Relaxed structures: Hf2ZrSn2Se10

In Hf2ZrSn2Se10, one Se atom in 30 (site 5 of 5) was replaced by P or S. All runs used one cell of 45 atoms, in which the atoms and the lattice relaxed.

Hf2ZrSn2Se10 (P-3m1), relaxed in r2SCAN+rVV10:
{"group": "P-3m1", "cell": {"a": 3.788, "c": 31.116}, "sites": [["Hf", "2c", 0, 0, 0.3013], ["Se", "2d", "1/3", "2/3", 0.0498], ["Se", "2d", "1/3", "2/3", 0.2517], ["Se", "2d", "1/3", "2/3", 0.4496], ["Se", "2d", "1/3", "2/3", 0.6491], ["Se", "2d", "1/3", "2/3", 0.8481], ["Sn", "2c", 0, 0, 0.1009], ["Zr", "1b", 0, 0, 0.5]]}

Hf2ZrSn2Se10 (P-3m1), relaxed in HSE06+D3(BJ):
{"group": "P-3m1", "cell": {"a": 3.737, "c": 29.908}, "sites": [["Hf", "2c", 0, 0, 0.3011], ["Se", "2d", "1/3", "2/3", 0.1533], ["Se", "2d", "1/3", "2/3", 0.3532], ["Se", "2d", "1/3", "2/3", 0.5525], ["Se", "2d", "1/3", "2/3", 0.751], ["Se", "2d", "1/3", "2/3", 0.9522], ["Sn", "2c", 0, 0, 0.1006], ["Zr", "1b", 0, 0, 0.5]]}

P substituting for Se (site 5 of 5) in Hf2ZrSn2Se10 (P-3m1), 1 in 30, relaxed in r2SCAN+D3(BJ):
{"group": "P31m", "cell": {"a": 6.557, "c": 30.739}, "sites": [["Hf", "3c", 0, 0.6667, 0.6975], ["Hf", "3c", 0, 0.676, 0.3025], ["P", "1a", 0, 0, 0.3479], ["Se", "1a", 0, 0, 0.1555], ["Se", "1a", 0, 0, 0.548], ["Se", "1a", 0, 0, 0.7477], ["Se", "1a", 0, 0, 0.9517], ["Se", "2b", "1/3", "2/3", 0.1555], ["Se", "2b", "1/3", "2/3", 0.3514], ["Se", "2b", "1/3", "2/3", 0.548], ["Se", "2b", "1/3", "2/3", 0.7477], ["Se", "2b", "1/3", "2/3", 0.9517], ["Se", "3c", 0, 0.3321, 0.4461], ["Se", "3c", 0, 0.3333, 0.8485], ["Se", "3c", 0, 0.3333, 0.6473], ["Se", "3c", 0, 0.3335, 0.0523], ["Se", "3c", 0, 0.3371, 0.2515], ["Sn", "3c", 0, 0.6667, 0.9001], ["Sn", "3c", 0, 0.6668, 0.104], ["Zr", "3c", 0, 0.6666, 0.497]]}

P substituting for Se (site 5 of 5) in Hf2ZrSn2Se10 (P-3m1), 1 in 30, relaxed in rVV10:
{"group": "P31m", "cell": {"a": 6.667, "c": 30.577}, "sites": [["Hf", "3c", 0, "2/3", 0.6982], ["Hf", "3c", 0, 0.6778, 0.3017], ["P", "1a", 0, 0, 0.3476], ["Se", "1a", 0, 0, 0.1564], ["Se", "1a", 0, 0, 0.5493], ["Se", "1a", 0, 0, 0.7494], ["Se", "1a", 0, 0, 0.9545], ["Se", "2b", "1/3", "2/3", 0.1564], ["Se", "2b", "1/3", "2/3", 0.3513], ["Se", "2b", "1/3", "2/3", 0.5493], ["Se", "2b", "1/3", "2/3", 0.7494], ["Se", "2b", "1/3", "2/3", 0.9545], ["Se", "3c", 0, 0.3322, 0.4456], ["Se", "3c", 0, 0.3333, 0.8475], ["Se", "3c", 0, 0.3333, 0.6471], ["Se", "3c", 0, 0.3335, 0.0493], ["Se", "3c", 0, 0.3379, 0.2495], ["Sn", "3c", 0, 0.6667, 0.901], ["Sn", "3c", 0, 0.6669, 0.103], ["Zr", "3c", 0, 0.6665, 0.4974]]}

P substituting for Se (site 5 of 5) in Hf2ZrSn2Se10 (P-3m1), 1 in 30, relaxed in r2SCAN+rVV10:
{"group": "P31m", "cell": {"a": 6.559, "c": 30.767}, "sites": [["Hf", "3c", 0, 0.6667, 0.6975], ["Hf", "3c", 0, 0.676, 0.3023], ["P", "1a", 0, 0, 0.3478], ["Se", "1a", 0, 0, 0.1556], ["Se", "1a", 0, 0, 0.5481], ["Se", "1a", 0, 0, 0.7477], ["Se", "1a", 0, 0, 0.9518], ["Se", "2b", "1/3", "2/3", 0.1556], ["Se", "2b", "1/3", "2/3", 0.3513], ["Se", "2b", "1/3", "2/3", 0.548], ["Se", "2b", "1/3", "2/3", 0.7477], ["Se", "2b", "1/3", "2/3", 0.9518], ["Se", "3c", 0, 0.3322, 0.4461], ["Se", "3c", 0, 0.3333, 0.8485], ["Se", "3c", 0, 0.3333, 0.6474], ["Se", "3c", 0, 0.3335, 0.0523], ["Se", "3c", 0, 0.3371, 0.2514], ["Sn", "3c", 0, 0.6667, 0.9002], ["Sn", "3c", 0, 0.6668, 0.104], ["Zr", "3c", 0, 0.6666, 0.497]]}

P substituting for Se (site 5 of 5) in Hf2ZrSn2Se10 (P-3m1), 1 in 30, relaxed in HSE06+D3(BJ):
{"group": "P31m", "cell": {"a": 6.46, "c": 29.728}, "sites": [["Hf", "3c", 0, 0.6667, 0.698], ["Hf", "3c", 0, 0.676, 0.3024], ["P", "1a", 0, 0, 0.3505], ["Se", "1a", 0, 0, 0.1561], ["Se", "1a", 0, 0, 0.5506], ["Se", "1a", 0, 0, 0.7505], ["Se", "1a", 0, 0, 0.9534], ["Se", "2b", "1/3", "2/3", 0.156], ["Se", "2b", "1/3", "2/3", 0.3536], ["Se", "2b", "1/3", "2/3", 0.5506], ["Se", "2b", "1/3", "2/3", 0.7505], ["Se", "2b", "1/3", "2/3", 0.9534], ["Se", "3c", 0, 0.3316, 0.4447], ["Se", "3c", 0, 0.3333, 0.847], ["Se", "3c", 0, 0.3333, 0.6456], ["Se", "3c", 0, 0.3334, 0.0496], ["Se", "3c", 0, 0.338, 0.249], ["Sn", "3c", 0, "2/3", 0.9001], ["Sn", "3c", 0, 0.6669, 0.1029], ["Zr", "3c", 0, 0.6664, 0.4977]]}

S substituting for Se (site 5 of 5) in Hf2ZrSn2Se10 (P-3m1), 1 in 30, relaxed in r2SCAN+D3(BJ):
{"group": "P31m", "cell": {"a": 6.551, "c": 31.054}, "sites": [["Hf", "3c", 0, "2/3", 0.6983], ["Hf", "3c", 0, 0.6706, 0.3026], ["S", "1a", 0, 0, 0.3463], ["Se", "1a", 0, 0, 0.1525], ["Se", "1a", 0, 0, 0.5501], ["Se", "1a", 0, 0, 0.748], ["Se", "1a", 0, 0, 0.9501], ["Se", "2b", "1/3", "2/3", 0.1525], ["Se", "2b", "1/3", "2/3", 0.352], ["Se", "2b", "1/3", "2/3", 0.5501], ["Se", "2b", "1/3", "2/3", 0.748], ["Se", "2b", "1/3", "2/3", 0.9501], ["Se", "3c", 0, 0.3329, 0.4491], ["Se", "3c", 0, 0.3333, 0.0503], ["Se", "3c", 0, "1/3", 0.6486], ["Se", "3c", 0, 0.3333, 0.8479], ["Se", "3c", 0, 0.336, 0.2526], ["Sn", "3c", 0, 0.6667, 0.899], ["Sn", "3c", 0, 0.6667, 0.1014], ["Zr", "3c", 0, 0.6666, 0.4996]]}

S substituting for Se (site 5 of 5) in Hf2ZrSn2Se10 (P-3m1), 1 in 30, relaxed in rVV10:
{"group": "P31m", "cell": {"a": 6.659, "c": 30.859}, "sites": [["Hf", "3c", 0, 0.6667, 0.6988], ["Hf", "3c", 0, 0.671, 0.3021], ["S", "1a", 0, 0, 0.3463], ["Se", "1a", 0, 0, 0.1537], ["Se", "1a", 0, 0, 0.5509], ["Se", "1a", 0, 0, 0.7496], ["Se", "1a", 0, 0, 0.953], ["Se", "2b", "1/3", "2/3", 0.1537], ["Se", "2b", "1/3", "2/3", 0.3524], ["Se", "2b", "1/3", "2/3", 0.5508], ["Se", "2b", "1/3", "2/3", 0.7496], ["Se", "2b", "1/3", "2/3", 0.953], ["Se", "3c", 0, 0.3328, 0.448], ["Se", "3c", 0, 0.3333, 0.0476], ["Se", "3c", 0, 0.3333, 0.6481], ["Se", "3c", 0, 0.3333, 0.8469], ["Se", "3c", 0, 0.3362, 0.251], ["Sn", "3c", 0, 0.6667, 0.8999], ["Sn", "3c", 0, 0.6667, 0.1007], ["Zr", "3c", 0, 0.6666, 0.4994]]}

S substituting for Se (site 5 of 5) in Hf2ZrSn2Se10 (P-3m1), 1 in 30, relaxed in r2SCAN+rVV10:
{"group": "P31m", "cell": {"a": 6.553, "c": 31.087}, "sites": [["Hf", "3c", 0, "2/3", 0.6984], ["Hf", "3c", 0, 0.6706, 0.3025], ["S", "1a", 0, 0, 0.3462], ["Se", "1a", 0, 0, 0.1525], ["Se", "1a", 0, 0, 0.55], ["Se", "1a", 0, 0, 0.7481], ["Se", "1a", 0, 0, 0.9502], ["Se", "2b", "1/3", "2/3", 0.1525], ["Se", "2b", "1/3", "2/3", 0.3519], ["Se", "2b", "1/3", "2/3", 0.55], ["Se", "2b", "1/3", "2/3", 0.7481], ["Se", "2b", "1/3", "2/3", 0.9502], ["Se", "3c", 0, 0.3329, 0.449], ["Se", "3c", 0, 0.3333, 0.0502], ["Se", "3c", 0, "1/3", 0.6487], ["Se", "3c", 0, 0.3333, 0.848], ["Se", "3c", 0, 0.3359, 0.2525], ["Sn", "3c", 0, 0.6667, 0.8991], ["Sn", "3c", 0, 0.6667, 0.1014], ["Zr", "3c", 0, 0.6666, 0.4995]]}

S substituting for Se (site 5 of 5) in Hf2ZrSn2Se10 (P-3m1), 1 in 30, relaxed in HSE06+D3(BJ):
{"group": "P31m", "cell": {"a": 6.466, "c": 29.884}, "sites": [["Hf", "3c", 0, 0.6667, 0.6987], ["Hf", "3c", 0, 0.6704, 0.3021], ["S", "1a", 0, 0, 0.3482], ["Se", "1a", 0, 0, 0.1538], ["Se", "1a", 0, 0, 0.5521], ["Se", "1a", 0, 0, 0.7509], ["Se", "1a", 0, 0, 0.9525], ["Se", "2b", "1/3", "2/3", 0.1538], ["Se", "2b", "1/3", "2/3", 0.3539], ["Se", "2b", "1/3", "2/3", 0.5521], ["Se", "2b", "1/3", "2/3", 0.7509], ["Se", "2b", "1/3", "2/3", 0.9525], ["Se", "3c", 0, 0.3327, 0.4469], ["Se", "3c", 0, 0.3333, 0.0481], ["Se", "3c", 0, 0.3333, 0.6466], ["Se", "3c", 0, 0.3333, 0.8468], ["Se", "3c", 0, 0.3358, 0.2496], ["Sn", "3c", 0, 0.6667, 0.8996], ["Sn", "3c", 0, 0.6667, 0.101], ["Zr", "3c", 0, 0.6665, 0.4995]]}
